Relaxed structures: Ca4TeSeF4

Biaxial strain was applied to Ca4TeSeF4 in the (001) plane. Positive strain is tensile. Indices refer to the conventional cell of the ordered crystal (Cmmm). On the tetragonal axes of the simpler crystal in which Se and Te aren't told apart, (001) is of the type {110}. The atoms and the rest of the lattice relaxed, so that the only stress is the imposed one.

Ca4TeSeF4 (Cmmm), relaxed in HSE06 (our DFT code):
{"group": "Cmmm", "cell": {"a": 5.491, "b": 12.415, "c": 5.493}, "sites": [["Ca", "4i", 0, 0.3546, 0], ["Ca", "4j", 0, 0.1455, 0.5], ["F", "8m", 0.25, 0.25, 0.2494], ["Se", "2a", 0, 0, 0], ["Te", "2c", 0, 0.5, 0.5]]}

Ca4TeSeF4 (Cmmm), relaxed in PBEsol (our DFT code):
{"group": "Cmmm", "cell": {"a": 5.438, "b": 12.261, "c": 5.437}, "sites": [["Ca", "4i", 0, 0.355, 0], ["Ca", "4j", 0, 0.1451, 0.5], ["F", "8m", 0.25, 0.25, 0.2494], ["Se", "2a", 0, 0, 0], ["Te", "2c", 0, 0.5, 0.5]]}

Ca4TeSeF4 (Cmmm), relaxed in optPBE-vdW (VASP):
{"group": "Cmmm", "cell": {"a": 5.529, "b": 12.468, "c": 5.525}, "sites": [["Ca", "4i", 0, 0.3555, 0], ["Ca", "4j", 0, 0.1446, 0.5], ["F", "8m", 0.25, 0.25, 0.2494], ["Se", "2a", 0, 0, 0], ["Te", "2c", 0, 0.5, 0.5]]}

Ca4TeSeF4 (Cmmm), +1% biaxial strain in the (001) plane, relaxed in HSE06 (our DFT code):
{"group": "Cmmm", "cell": {"a": 5.547, "b": 12.538, "c": 5.449}, "sites": [["Ca", "4i", 0, 0.3541, 0], ["Ca", "4j", 0, 0.1454, 0.5], ["F", "8m", 0.25, 0.25, 0.2496], ["Se", "2a", 0, 0, 0], ["Te", "2c", 0, 0.5, 0.5]]}

Ca4TeSeF4 (Cmmm), +1% biaxial strain in the (001) plane, relaxed in PBEsol (our DFT code):
{"group": "Cmmm", "cell": {"a": 5.49, "b": 12.384, "c": 5.395}, "sites": [["Ca", "4i", 0, 0.3545, 0], ["Ca", "4j", 0, 0.145, 0.5], ["F", "8m", 0.25, 0.25, 0.2496], ["Se", "2a", 0, 0, 0], ["Te", "2c", 0, 0.5, 0.5]]}

Ca4TeSeF4 (Cmmm), +1% biaxial strain in the (001) plane, relaxed in r2SCAN (our DFT code):
{"group": "Cmmm", "cell": {"a": 5.535, "b": 12.468, "c": 5.438}, "sites": [["Ca", "4i", 0, 0.3541, 0], ["Ca", "4j", 0, 0.1454, 0.5], ["F", "8m", 0.25, 0.25, 0.2496], ["Se", "2a", 0, 0, 0], ["Te", "2c", 0, 0.5, 0.5]]}

Ca4TeSeF4 (Cmmm), +2% biaxial strain in the (001) plane, relaxed in HSE06 (our DFT code):
{"group": "Cmmm", "cell": {"a": 5.602, "b": 12.663, "c": 5.408}, "sites": [["Ca", "4i", 0, 0.3536, 0], ["Ca", "4j", 0, 0.1452, 0.5], ["F", "8m", 0.25, 0.25, 0.2498], ["Se", "2a", 0, 0, 0], ["Te", "2c", 0, 0.5, 0.5]]}

Ca4TeSeF4 (Cmmm), +2% biaxial strain in the (001) plane, relaxed in PBEsol (our DFT code):
{"group": "Cmmm", "cell": {"a": 5.545, "b": 12.506, "c": 5.354}, "sites": [["Ca", "4i", 0, 0.3539, 0], ["Ca", "4j", 0, 0.1449, 0.5], ["F", "8m", 0.25, 0.25, 0.2498], ["Se", "2a", 0, 0, 0], ["Te", "2c", 0, 0.5, 0.5]]}

Ca4TeSeF4 (Cmmm), +2% biaxial strain in the (001) plane, relaxed in r2SCAN (our DFT code):
{"group": "Cmmm", "cell": {"a": 5.59, "b": 12.591, "c": 5.396}, "sites": [["Ca", "4i", 0, 0.3536, 0], ["Ca", "4j", 0, 0.1453, 0.5], ["F", "8m", 0.25, 0.25, 0.2498], ["Se", "2a", 0, 0, 0], ["Te", "2c", 0, 0.5, 0.5]]}

Ca4TeSeF4 (Cmmm), +3% biaxial strain in the (001) plane, relaxed in HSE06 (our DFT code):
{"group": "Cmmm", "cell": {"a": 5.657, "b": 12.787, "c": 5.368}, "sites": [["Ca", "4i", 0, 0.353, 0], ["Ca", "4j", 0, 0.1451, 0.5], ["F", "8m", 0.25, 0.25, 0.2499], ["Se", "2a", 0, 0, 0], ["Te", "2c", 0, 0.5, 0.5]]}

Ca4TeSeF4 (Cmmm), +3% biaxial strain in the (001) plane, relaxed in PBEsol (our DFT code):
{"group": "Cmmm", "cell": {"a": 5.599, "b": 12.629, "c": 5.314}, "sites": [["Ca", "4i", 0, 0.3534, 0], ["Ca", "4j", 0, 0.1448, 0.5], ["F", "8m", 0.25, 0.25, 0.25], ["Se", "2a", 0, 0, 0], ["Te", "2c", 0, 0.5, 0.5]]}

Ca4TeSeF4 (Cmmm), +3% biaxial strain in the (001) plane, relaxed in r2SCAN (our DFT code):
{"group": "Cmmm", "cell": {"a": 5.645, "b": 12.715, "c": 5.356}, "sites": [["Ca", "4i", 0, 0.353, 0], ["Ca", "4j", 0, 0.1452, 0.5], ["F", "8m", 0.25, 0.25, 0.2499], ["Se", "2a", 0, 0, 0], ["Te", "2c", 0, 0.5, 0.5]]}

Ca4TeSeF4 (Cmmm), +3% biaxial strain in the (001) plane, relaxed in optPBE-vdW (VASP):
{"group": "Cmmm", "cell": {"a": 5.693, "b": 12.843, "c": 5.401}, "sites": [["Ca", "4i", 0, 0.3539, 0], ["Ca", "4j", 0, 0.1443, 0.5], ["F", "8m", 0.25, 0.25, 0.2499], ["Se", "2a", 0, 0, 0], ["Te", "2c", 0, 0.5, 0.5]]}

Ca4TeSeF4 (Cmmm), +3% biaxial strain in the (001) plane, other dimensions held, relaxed in HSE06 (our DFT code):
{"group": "Cmmm", "cell": {"a": 5.657, "b": 12.787, "c": 5.492}, "sites": [["Ca", "4i", 0, 0.3527, 0], ["Ca", "4j", 0, 0.1463, 0.5], ["F", "8m", 0.25, 0.25, 0.2497], ["Se", "2a", 0, 0, 0], ["Te", "2c", 0, 0.5, 0.5]]}

Ca4TeSeF4 (Cmmm), +3% biaxial strain in the (001) plane, other dimensions held, relaxed in PBEsol (our DFT code):
{"group": "Cmmm", "cell": {"a": 5.599, "b": 12.629, "c": 5.438}, "sites": [["Ca", "4i", 0, 0.353, 0], ["Ca", "4j", 0, 0.1461, 0.5], ["F", "8m", 0.25, 0.25, 0.2497], ["Se", "2a", 0, 0, 0], ["Te", "2c", 0, 0.5, 0.5]]}

Ca4TeSeF4 (Cmmm), +3% biaxial strain in the (001) plane, other dimensions held, relaxed in r2SCAN (our DFT code):
{"group": "Cmmm", "cell": {"a": 5.645, "b": 12.715, "c": 5.481}, "sites": [["Ca", "4i", 0, 0.3526, 0], ["Ca", "4j", 0, 0.1464, 0.5], ["F", "8m", 0.25, 0.25, 0.2497], ["Se", "2a", 0, 0, 0], ["Te", "2c", 0, 0.5, 0.5]]}
